Relaxed structures: MnS

In MnS, one Mn atom in 14 was replaced by Fe, Cd or Bi. All runs used one cell of 28 atoms, in which the atoms and the lattice relaxed.

Fe substituting for Mn in MnS (R-3m), 1 in 14, spin-polarized, relaxed in PBE (GPAW):
{"group": "R-3", "cell": {"a": 9.6, "c": 17.649}, "sites": [["Fe", "3a", 0, 0, 0], ["Mn", "3b", 0, 0, 0.5], ["Mn", "18f", 0.046, 0.2387, 0.1685], ["Mn", "18f", 0.0503, 0.2418, 0.6666], ["S", "6c", 0, 0, 0.2508], ["S", "18f", 0.0464, 0.2333, 0.9169], ["S", "18f", 0.0475, 0.2385, 0.4167]]}

Cd substituting for Mn in MnS (R-3m), 1 in 14, spin-polarized, relaxed in PBE (GPAW):
{"group": "R-3", "cell": {"a": 9.695, "c": 17.783}, "sites": [["Cd", "3a", 0, 0, 0], ["Mn", "3b", 0, 0, 0.5], ["Mn", "18f", 0.0458, 0.2374, 0.667], ["Mn", "18f", 0.0544, 0.2401, 0.1674], ["S", "6c", 0, 0, 0.2501], ["S", "18f", 0.0442, 0.2359, 0.4159], ["S", "18f", 0.0492, 0.2468, 0.9141]]}

Bi substituting for Mn in MnS (R-3m), 1 in 14, spin-polarized, relaxed in PBE (GPAW):
{"group": "R-3", "cell": {"a": 9.736, "c": 17.884}, "sites": [["Bi", "3a", 0, 0, 0], ["Mn", "3b", 0, 0, 0.5], ["Mn", "18f", 0.0392, 0.2315, 0.6667], ["Mn", "18f", 0.0624, 0.2418, 0.1672], ["S", "6c", 0, 0, 0.2489], ["S", "18f", 0.0409, 0.2345, 0.4159], ["S", "18f", 0.0528, 0.257, 0.913]]}
